Relaxed structures: PtTe2

The outermost plane of Te on both faces of a (10-10) film of PtTe2 was replaced by S or Se. The film has 9 atoms in its cell. They relaxed, at the in-plane lattice that an earlier step gave it.

A (10-10) film of PtTe2, about 10 Å thick, relaxed in PBE (GPAW):
9
Lattice="4.0861 0 0 0 5.3707 0 0 0 22.3615" pbc="T T F"
Te 0 1.531 6.636
Pt 2.043 0.159 7.675
Te 0 3.991 8.451
Te 2.043 1.417 10.208
Pt 0 0 11.181
Te 2.043 3.953 12.154
Te 0 1.38 13.91
Pt 2.043 5.212 14.686
Te 0 3.84 15.726

A (10-10) film of PtTe2, about 10 Å thick, with S for the outermost Te, relaxed in PBE (GPAW):
9
Lattice="4.0861 0 0 0 5.3707 0 0 0 22.114" pbc="T T F"
S 0 0.998 6.796
Pt 2.043 0.082 7.676
Te 0 4.035 8.633
Te 2.043 1.425 10.009
Pt 0 0 11.057
Te 2.043 3.946 12.105
Te 0 1.336 13.481
Pt 2.043 5.289 14.438
S 0 4.372 15.318

A (10-10) film of PtTe2, about 10 Å thick, with Se for the outermost Te, relaxed in PBE (GPAW):
9
Lattice="4.0861 0 0 0 5.3707 0 0 0 22.114" pbc="T T F"
Se 0 1.594 6.728
Pt 2.043 0.276 7.572
Te 0 4.093 8.3
Te 2.043 1.429 10.093
Pt 0 0 11.057
Te 2.043 3.942 12.021
Te 0 1.277 13.814
Pt 2.043 5.094 14.542
Se 0 3.777 15.386
